Relaxed structures: Na

In pure Na, every Na atom was replaced by Mg, In or Sn. Each began in the structure of Na, and the atoms and the lattice relaxed within its symmetry.

Na (I4/mmm), relaxed in LDA (our DFT code):
{"group": "I4/mmm", "cell": {"a": 4.051, "c": 4.058}, "sites": [["Na", "2a", 0, 0, 0]]}

Na (I4/mmm), relaxed in r2SCAN (our DFT code):
{"group": "I4/mmm", "cell": {"a": 4.326, "c": 4.025}, "sites": [["Na", "2a", 0, 0, 0]]}

Na (I4/mmm), relaxed in WC (SIESTA):
{"group": "I4/mmm", "cell": {"a": 4.234, "c": 4.056}, "sites": [["Na", "2a", 0, 0, 0]]}

Mg (I4/mmm), unstable to distortion according to a learned potential, relaxed in LDA (our DFT code):
{"group": "I4/mmm", "cell": {"a": 3.619, "c": 3.299}, "sites": [["Mg", "2a", 0, 0, 0]]}

Mg (I4/mmm), unstable to distortion according to a learned potential, relaxed in r2SCAN (our DFT code):
{"group": "I4/mmm", "cell": {"a": 3.66, "c": 3.364}, "sites": [["Mg", "2a", 0, 0, 0]]}

In (I4/mmm), relaxed in LDA (our DFT code):
{"group": "I4/mmm", "cell": {"a": 3.694, "c": 3.644}, "sites": [["In", "2a", 0, 0, 0]]}

In (I4/mmm), relaxed in WC (SIESTA):
{"group": "I4/mmm", "cell": {"a": 3.768, "c": 3.711}, "sites": [["In", "2a", 0, 0, 0]]}
